Relaxed structures: Mo2SSe3

The S and Se atoms of Mo2SSe3 were arranged in different patterns on the sites that they share. All patterns used one cell of 12 atoms with 8 of these sites, and the atoms and the lattice relaxed.

Mo2SSe3 (P-3m1), P-3m1 order with 20% unlike pairs, relaxed in PBE+D3(BJ) (VASP):
{"group": "P-3m1", "cell": {"a": 3.244, "c": 25.133}, "sites": [["Mo", "2d", "1/3", "2/3", 0.3721], ["Mo", "2d", "1/3", "2/3", 0.8729], ["S", "2d", "1/3", "2/3", 0.6884], ["Se", "2d", "1/3", "2/3", 0.0599], ["Se", "2d", "1/3", "2/3", 0.1943], ["Se", "2d", "1/3", "2/3", 0.5603]]}

Mo2SSe3 (P-6m2), relaxed in PBE+D3(BJ) (VASP):
{"group": "P-6m2", "cell": {"a": 3.244, "c": 25.135}, "sites": [["Mo", "1e", "2/3", "1/3", 0], ["Mo", "1f", "2/3", "1/3", 0.5], ["Mo", "2g", 0, 0, 0.2458], ["S", "2g", 0, 0, 0.0611], ["Se", "2g", 0, 0, 0.4328], ["Se", "2i", "2/3", "1/3", 0.1786], ["Se", "2i", "2/3", "1/3", 0.313]]}

Mo2SSe3 (P-3m1), P-3m1 order with 5% unlike pairs, relaxed in PBE+D3(BJ) (VASP):
{"group": "P-3m1", "cell": {"a": 3.244, "c": 25.144}, "sites": [["Mo", "2d", "1/3", "2/3", 0.1181], ["Mo", "2d", "1/3", "2/3", 0.6271], ["S", "2d", "1/3", "2/3", 0.9423], ["Se", "2d", "1/3", "2/3", 0.3058], ["Se", "2d", "1/3", "2/3", 0.4401], ["Se", "2d", "1/3", "2/3", 0.8143]]}
